Relaxed structures: ZnBi2TiO6

In ZnBi2TiO6, every Zn atom was replaced by Be, Cu or Hg. Each began in the structure of ZnBi2TiO6, and the atoms and the lattice relaxed within its symmetry.

ZnBi2TiO6 (P4mm), unstable to distortion according to a learned potential, relaxed in PBE+D3(BJ) (VASP):
{"group": "P4mm", "cell": {"a": 5.265, "c": 4.893}, "sites": [["Bi", "2c", 0, 0.5, 0.9927], ["O", "1a", 0, 0, 0.8328], ["O", "1b", 0.5, 0.5, 0.7798], ["O", "4d", 0.257, 0.257, 0.2737], ["Ti", "1b", 0.5, 0.5, 0.4149], ["Zn", "1a", 0, 0, 0.4453]]}
